Relaxed structures: Ti2Cl3Br3

Sheets with different numbers of (001) layers were taken from layered Ti2Cl3Br3, stacked as in the bulk. Indices refer to the conventional cell of the ordered crystal (Cm). Each sheet stands free in vacuum, and its atoms and in-plane lattice relaxed.

A sheet of Ti2Cl3Br3 (Cm), 1 layer, spin-polarized, relaxed in PBE+D3(BJ) (VASP):
8
Lattice="6.0815 0 0 -3.0407 5.345 0 0 0 16.0594" pbc="T T F"
Br 5.057 1.792 6.48
Br 2.016 3.553 6.48
Cl 2.08 0 6.827
Ti 3.019 1.89 8.079
Ti -0.022 3.455 8.079
Cl 1.036 1.88 9.506
Cl 4.077 3.465 9.506
Br 4.023 0 9.563

A sheet of Ti2Cl3Br3 (Cm), 2 layers, spin-polarized, relaxed in PBE+D3(BJ) (VASP):
16
Lattice="6.0743 0 0 -3.0371 5.3361 0 0 0 22.2049" pbc="T T F"
Br 5.05 1.789 6.457
Br 2.013 3.547 6.457
Cl 2.074 0 6.802
Ti 3.015 1.886 8.056
Ti -0.022 3.45 8.056
Br 4.036 0 9.531
Cl 1.028 1.864 9.479
Cl 4.065 3.472 9.479
Br 2.914 1.786 12.665
Br -0.123 3.55 12.665
Cl 6.02 0 12.977
Ti 0.875 1.882 14.249
Ti 3.912 3.454 14.249
Br 1.873 0 15.742
Cl 4.965 1.871 15.673
Cl 1.928 3.465 15.673
